Computed properties of NiPtZn6 (P4/nmm)

This crystal was modelled from NiAu3 (I4/mmm) by replacing Au by Zn, then making a 2 + 2 superlattice of Ni and Pt (001) planes.

The geometry is from r2SCAN (VASP, 450 eV cutoff) under symmetry constraints. Values from PBEsol (VASP) follow a separate relaxation.

Computing times, on virtual CPUs of a shared Intel Xeon server
Method | k-points | One run
r2SCAN (VASP) | 9×9×2 | 7.4 min on 12 CPUs
PBEsol (VASP) | 9×9×2 | 2.5 min on 4 CPUs
One run is the wall time to compute the 16-atom cell from scratch, at fixed geometry with those k-points, plus any analysis of its bands, orbitals and charges, which differs between methods.

The properties listed below are for a state with no moment on Ni. Optical values are for the mean permittivity over polarisations, from direct transitions, broadened by 0.1 eV or more, and lack excitons, local fields and phonons. They have a k-mesh of their own (12×12×4), which can leave them a few per cent off. Free electrons have Gaussian fillings of 0.2 eV here, and an assumed damping of 0.1 eV. In tests on known metals, the reflectance of orange or red light was typically 5 points off, but up to 30 in coloured ones such as copper and gold. In tests on known crystals, the index and extinction at 193 nm were typically 0.1 off, and at times 0.6. The density of states is a broadened average over interpolated bands, and can be 20% or more from the value at the Fermi level itself.

The crystal is tetragonal (P4/nmm). Its primitive cell in extended XYZ format, in Å:
16
Lattice="0 -3.6917 0 -3.6917 0 0 0 0 -15.6409" pbc="T T T"
Pt 0 0 -0.032
Pt -1.846 -1.846 -11.699
Ni 0 0 -7.772
Ni -1.846 -1.846 -3.958
Zn -1.846 -1.846 -0.124
Zn -1.846 -1.846 -7.725
Zn 0 0 -4.005
Zn 0 0 -11.607
Zn 0 -1.846 -13.686
Zn 0 -1.846 -5.865
Zn -1.846 0 -2.112
Zn -1.846 0 -9.619
Zn -1.846 0 -13.686
Zn -1.846 0 -5.865
Zn 0 -1.846 -2.112
Zn 0 -1.846 -9.619

Formation energy (eV/atom): r2SCAN gives −0.297, PBEsol gives −0.283
Volume per atom (Å³): r2SCAN gives 13.32, PBEsol gives 13.15
Reflectance at 589 nm (%): r2SCAN gives 55.1, PBEsol gives 56.8
Refractive index at 589 nm: r2SCAN gives 3.35, PBEsol gives 3.68
Extinction coefficient at 193 nm: r2SCAN gives 1.95, PBEsol gives 1.96
Density of states within 0.4 eV of E_F (states/eV per atom): r2SCAN gives 0.25, PBEsol gives 0.26

It has no band gap in r2SCAN.